Relaxed structures: TiNbSiGe

In TiNbSiGe, every Ti atom was replaced by Zr, Hf, Ta or W. Each began in the structure of TiNbSiGe, and the atoms and the lattice relaxed within its symmetry.

TiNbSiGe (Pmm2), relaxed in PBEsol (VASP):
{"group": "Pmm2", "cell": {"a": 3.557, "b": 7.57, "c": 4.599}, "sites": [["Ge", "1a", 0, 0, 0.4569], ["Ge", "1c", 0.5, 0, 0.953], ["Nb", "2h", 0.5, 0.2648, 0.4702], ["Si", "1b", 0, 0.5, 0.3726], ["Si", "1d", 0.5, 0.5, 0.9433], ["Ti", "2g", 0, 0.2487, 0.9639]]}

TiNbSiGe (Pmm2), relaxed in MS2 (VASP):
{"group": "Pmm2", "cell": {"a": 3.574, "b": 7.605, "c": 4.634}, "sites": [["Ge", "1a", 0, 0, 0.4617], ["Ge", "1c", 0.5, 0, 0.9569], ["Nb", "2h", 0.5, 0.2648, 0.4702], ["Si", "1b", 0, 0.5, 0.3672], ["Si", "1d", 0.5, 0.5, 0.9398], ["Ti", "2g", 0, 0.2463, 0.964]]}

ZrNbSiGe (Pmm2), relaxed in PBEsol (VASP):
{"group": "Pmm2", "cell": {"a": 3.725, "b": 7.702, "c": 4.754}, "sites": [["Ge", "1a", 0, 0, 0.4297], ["Ge", "1c", 0.5, 0, 0.885], ["Nb", "2h", 0.5, 0.2724, 0.4684], ["Si", "1b", 0, 0.5, 0.4488], ["Si", "1d", 0.5, 0.5, 0.9603], ["Zr", "2g", 0, 0.2498, 0.9667]]}

ZrNbSiGe (Pmm2), relaxed in PBE (CP2K):
{"group": "Pmm2", "cell": {"a": 3.77, "b": 7.779, "c": 4.871}, "sites": [["Ge", "1a", 0, 0, 0.4202], ["Ge", "1c", 0.5, 0, 0.868], ["Nb", "2h", 0.5, 0.2758, 0.473], ["Si", "1b", 0, 0.5, 0.4541], ["Si", "1d", 0.5, 0.5, 0.9635], ["Zr", "2g", 0, 0.2512, 0.9711]]}

HfNbSiGe (Pmm2), unstable to distortion according to a learned potential, relaxed in PBE (CP2K):
{"group": "Pmm2", "cell": {"a": 3.741, "b": 7.731, "c": 4.843}, "sites": [["Ge", "1a", 0, 0, 0.4174], ["Ge", "1c", 0.5, 0, 0.8846], ["Hf", "2g", 0, 0.2529, 0.9696], ["Nb", "2h", 0.5, 0.2729, 0.4727], ["Si", "1b", 0, 0.5, 0.4459], ["Si", "1d", 0.5, 0.5, 0.9617]]}

TaNbSiGe (Pmm2), relaxed in PBE (CP2K):
{"group": "Pmm2", "cell": {"a": 3.305, "b": 8.066, "c": 5.012}, "sites": [["Ge", "1a", 0, 0, 0.3764], ["Ge", "1c", 0.5, 0, 0.8808], ["Nb", "2h", 0.5, 0.2569, 0.5177], ["Si", "1b", 0, 0.5, 0.3828], ["Si", "1d", 0.5, 0.5, 0.8835], ["Ta", "2g", 0, 0.2578, 0.0176]]}

WNbSiGe (Pmm2), relaxed in MS2 (VASP):
{"group": "Pmm2", "cell": {"a": 3.037, "b": 7.54, "c": 5.502}, "sites": [["Ge", "1a", 0, 0, 0.3458], ["Ge", "1c", 0.5, 0, 0.8748], ["Nb", "2h", 0.5, 0.2529, 0.5386], ["Si", "1b", 0, 0.5, 0.3585], ["Si", "1d", 0.5, 0.5, 0.8653], ["W", "2g", 0, 0.2636, 0.0362]]}

WNbSiGe (Pmm2), relaxed in PBE (CP2K):
{"group": "Pmm2", "cell": {"a": 3.107, "b": 7.501, "c": 5.592}, "sites": [["Ge", "1a", 0, 0, 0.3461], ["Ge", "1c", 0.5, 0, 0.8747], ["Nb", "2h", 0.5, 0.2556, 0.5376], ["Si", "1b", 0, 0.5, 0.3612], ["Si", "1d", 0.5, 0.5, 0.8642], ["W", "2g", 0, 0.2678, 0.0363]]}

HfNbSiGe (Pmm2), held on the lattice of TiNbSiGe, relaxed in PBEsol (VASP):
{"group": "Pmm2", "cell": {"a": 3.557, "b": 7.57, "c": 4.599}, "sites": [["Ge", "1a", 0, 0, 0.4481], ["Ge", "1c", 0.5, 0, 0.9471], ["Hf", "2g", 0, 0.2524, 0.9501], ["Nb", "2h", 0.5, 0.2637, 0.4503], ["Si", "1b", 0, 0.5, 0.4482], ["Si", "1d", 0.5, 0.5, 0.9497]]}
